Relaxed structures: GaAl3PAs3

Films of GaAl3PAs3 with (010) faces were cut to different thicknesses. Each has the bulk's composition, and bare surfaces. Indices refer to the conventional cell of the ordered crystal (Cm). The in-plane lattice was held at the bulk's, and all atoms relaxed.

GaAl3PAs3 (Cm), relaxed in PBE (VASP):
{"group": "Cm", "cell": {"a": 13.312, "b": 4.018, "c": 6.951, "beta": 100.09}, "sites": [["Al", "2a", 0.2482, 0, 0.7497], ["Al", "2a", 0.2554, 0.5, 0.2516], ["Al", "2a", 0.4974, 0, 0.4913], ["As", "2a", 0.1864, 0.5, 0.5592], ["As", "2a", 0.1889, 0, 0.0659], ["As", "2a", 0.4369, 0, 0.8111], ["Ga", "2a", 0.4989, 0.5, 0.0072], ["P", "2a", 0.4379, 0.5, 0.3141]]}

The (010) surface of GaAl3PAs3 (Cm), 4.0 Å film, relaxed in PBE (VASP):
16
Lattice="6.9511 0 0 -2.3326 13.1065 0 0 0 15.0089" pbc="T T F"
As 1.345 0.965 6.21
As 5.96 4.246 6.236
As 1.343 10.751 6.223
P 3.648 7.498 6.437
Al 0.976 3.166 7.238
Al 0.978 12.975 7.196
Ga 5.581 6.447 7.279
Al 3.272 9.654 7.282
Al 4.439 3.101 7.727
Ga 4.414 13 7.729
Al 2.145 6.422 7.813
Al -0.19 9.72 7.771
P 4.814 0.944 8.571
As 2.509 4.198 8.786
As 0.179 7.519 8.799
As 4.794 10.799 8.773

The (010) surface of GaAl3PAs3 (Cm), 6.0 Å film, relaxed in PBE (VASP):
24
Lattice="6.9511 0 0 -2.3326 13.1065 0 0 0 17.0177" pbc="T T F"
As 1.155 0.799 6.247
As 1.168 10.655 6.245
As 5.722 4.064 6.251
P 3.461 7.378 6.376
Al 0.959 3.155 6.875
Ga 5.554 6.436 6.884
Al 3.303 9.657 6.9
Al 1.013 13.007 6.912
Ga 0.168 0.177 8.509
P 4.791 0.929 8.509
Al 4.827 3.351 8.509
As 2.476 4.216 8.509
Al 2.541 6.729 8.509
As 0.163 7.514 8.509
Al 0.248 10.017 8.509
As 4.809 10.767 8.509
Al 0.959 3.155 10.143
Ga 5.554 6.436 10.134
Al 3.303 9.657 10.118
Al 1.013 13.007 10.106
P 3.461 7.378 10.642
As 1.155 0.799 10.771
As 5.722 4.064 10.766
As 1.168 10.655 10.773

The (010) surface of GaAl3PAs3 (Cm), 8.0 Å film, relaxed in PBE (VASP):
32
Lattice="6.9511 0 0 -2.3326 13.1065 0 0 0 19.0266" pbc="T T F"
As 1.149 0.802 6.249
As 5.739 4.065 6.213
As 1.158 10.659 6.202
P 3.46 7.37 6.388
Al 0.915 3.126 6.991
Ga 5.521 6.395 6.98
Al 3.229 9.622 7.003
Al 0.948 12.959 7.029
Al 0.133 9.946 8.346
Ga 0.067 0.11 8.395
Al 4.762 3.3 8.37
Al 2.481 6.673 8.429
As 0.115 7.469 8.548
P 4.735 0.9 8.56
As 2.443 4.184 8.579
As 4.733 10.719 8.574
As 1.276 10.737 10.448
As 1.282 0.916 10.479
As 5.899 4.165 10.453
P 3.569 7.453 10.466
Al 3.647 0.12 10.598
Ga -1.1 6.664 10.632
Al 1.299 3.392 10.681
Al 3.596 9.854 10.657
Al 4.396 3.069 12.023
Al 2.114 6.405 11.998
Al -0.251 9.679 12.036
Ga 4.355 12.949 12.047
P 4.626 0.817 12.639
As 2.324 4.106 12.825
As -0.017 7.355 12.778
As 4.573 10.618 12.813

The (010) surface of GaAl3PAs3 (Cm), 10.0 Å film, relaxed in PBE (VASP):
40
Lattice="6.9511 0 0 -2.3326 13.1065 0 0 0 21.0355" pbc="T T F"
As 5.696 4.04 6.236
As 1.123 10.635 6.235
As 1.126 0.776 6.256
P 3.422 7.344 6.413
Al 0.89 3.109 6.948
Ga 5.489 6.377 6.966
Al 3.21 9.604 6.975
Al 0.93 12.945 7.019
Ga 0.067 0.104 8.428
Al 4.741 3.29 8.416
Al 0.126 9.94 8.407
P 4.734 0.891 8.536
As 2.427 4.18 8.504
Al 2.46 6.664 8.478
As 0.102 7.462 8.51
As 4.73 10.718 8.505
Al 3.628 0.1 10.518
As 1.238 0.872 10.518
Al 1.238 3.354 10.518
As 5.826 4.119 10.518
Ga -1.145 6.63 10.518
P 3.523 7.424 10.518
Al 3.57 9.83 10.518
As 1.239 10.709 10.518
P 4.734 0.891 12.5
As 2.427 4.18 12.532
As 0.102 7.462 12.526
As 4.73 10.718 12.531
Ga 0.067 0.104 12.607
Al 4.741 3.29 12.619
Al 2.46 6.664 12.558
Al 0.126 9.94 12.629
Al 0.93 12.945 14.016
Al 0.89 3.109 14.087
Ga 5.489 6.377 14.07
Al 3.21 9.604 14.06
P 3.422 7.344 14.622
As 1.126 0.776 14.78
As 5.696 4.04 14.799
As 1.123 10.635 14.801
